Relaxed structures: Cu3N

The amount of Si in Cu3N was varied, by putting it in place of one N atom in cells of 36 and 16 atoms. In each cell the atoms and the lattice relaxed.

Cu3N (Pm-3m), relaxed in r2SCAN+D3(BJ):
{"group": "Pm-3m", "cell": {"a": 3.769}, "sites": [["Cu", "3c", 0, 0.5, 0.5], ["N", "1b", 0.5, 0.5, 0.5]]}

Si substituting for N in Cu3N (Pm-3m), 11.1% Si, spin-polarized, relaxed in r2SCAN:
{"group": "R-3", "cell": {"a": 9.779, "c": 18.373}, "sites": [["Cu", "9e", 0, 0.5, 0], ["Cu", "18f", 0.0058, 0.1584, 0.777], ["Cu", "18f", 0.0058, 0.5229, 0.333], ["Cu", "18f", 0.0073, 0.2166, 0.4591], ["Cu", "18f", 0.0116, 0.8416, 0.8937], ["N", "6c", 0, 0, 0.161], ["N", "18f", 0.012, 0.3608, 0.3851], ["Si", "3b", 0, 0, 0.5]]}

Si substituting for N in Cu3N (Pm-3m), 11.1% Si, spin-polarized, relaxed in PBEsol:
{"group": "R-3", "cell": {"a": 9.768, "c": 18.033}, "sites": [["Cu", "9e", 0, 0.5, 0], ["Cu", "18f", 0.0034, 0.1565, 0.7771], ["Cu", "18f", 0.0082, 0.2187, 0.4604], ["Cu", "18f", 0.0091, 0.5246, 0.3325], ["Cu", "18f", 0.0113, 0.841, 0.8941], ["N", "6c", 0, 0, 0.16], ["N", "18f", 0.0127, 0.3616, 0.3849], ["Si", "3b", 0, 0, 0.5]]}

Si substituting for N in Cu3N (Pm-3m), 11.1% Si, spin-polarized, relaxed in r2SCAN+D3(BJ):
{"group": "R-3", "cell": {"a": 9.772, "c": 18.06}, "sites": [["Cu", "9e", 0, 0.5, 0], ["Cu", "18f", 0.0043, 0.1573, 0.7772], ["Cu", "18f", 0.0075, 0.2176, 0.4604], ["Cu", "18f", 0.0083, 0.5243, 0.3329], ["Cu", "18f", 0.0114, 0.8414, 0.8943], ["N", "6c", 0, 0, 0.1602], ["N", "18f", 0.0126, 0.361, 0.385], ["Si", "3b", 0, 0, 0.5]]}
